Computed properties of HfCrPt4 (Pmmm)

HfCrPt4 was derived from NbMoPt4 (Pmmm) by replacing Nb by Hf, then replacing Mo by Cr.

PBEsol: plane-wave DFT, gave the structure
HSE06: hybrid DFT, relaxed for itself
PET-OMat-S: machine-learned potential, relaxed for itself

Computing times, on virtual CPUs of a shared AMD EPYC server
Method | k-points | One run
PBEsol | 14×10×5 | 1.9 min on 1 CPU
r2SCAN | 14×10×5 | 1.7 min on 1 CPU
HSE06 | 11×8×4 | 81 s on 8 CPUs
PET-OMat-S | n/a | under 1 s on 1 CPU
PBEsol+DMFT (w2dynamics) | 12×10×4 | not given
One run is the wall time to compute the 6-atom cell from scratch, at fixed geometry with those k-points, plus any analysis of its bands, orbitals and charges, which differs between methods. DMFT's k-points and times are for primitive cells, which can have fewer atoms, and one run covers its bands and all the iterations of its loop.

HSE06 tends to make a metal's bands too wide and its moments too large, so a GGA is often nearer to measurement. The density of states is a broadened average over interpolated bands, and can be 20% or more from the value at the Fermi level itself. Bulk HfCrPt4 was computed with parallel spins. At its relaxed geometry under PBEsol, the lower of two antiparallel starts ends about 140 meV per magnetic atom lower, so the moment, gap and stability given are not the ground state's.

data_HfCrPt4
_symmetry_space_group_name_H-M 'Pmmm'
_symmetry_Int_Tables_number 47
_cell_length_a 2.864
_cell_length_b 3.78
_cell_length_c 8.476
_cell_angle_alpha 90
_cell_angle_beta 90
_cell_angle_gamma 90
loop_
_atom_site_label
_atom_site_fract_x
_atom_site_fract_y
_atom_site_fract_z
Hf1 0 0 0
Cr1 0.5 0.5 0.5
Pt1 0 0 0.3434
Pt2 0.5 0.5 0.1722

Property | Method and value
Formation energy (eV/atom) | PBEsol gives −0.555, PET-OMat-S gives −0.597
Spin moment per atom (μB) | PBEsol gives 0.31, HSE06 gives 0.54
Volume per atom (Å³) | PBEsol gives 15.29, PET-OMat-S gives 15.97
Bulk modulus (GPa) | PBEsol gives 222, PET-OMat-S gives 211
Density of states at E_F (states/eV per atom) | PBEsol gives 0.70, HSE06 gives 0.45
Shear modulus (GPa) | PBEsol gives 87, PET-OMat-S gives 80

It has no band gap in PBEsol, and the states at the Fermi level are mainly Cr d and Pt d. It has none in HSE06 either. Dynamical mean-field theory (PBEsol+DMFT in w2dynamics; U = 4.5 eV and J = 0.7 eV on Cr d) describes the paramagnet at 600 K. Such results depend on U and J. The paramagnet is a bad metal, in which d electrons of Cr scatter too strongly to form quasiparticles, so it has no mass enhancement. It has unscreened d moments of up to 3.1 μB.

At 0 K, PBEsol finds no imaginary vibration at the zone centre, though HSE06 finds it unstable in this magnetic order.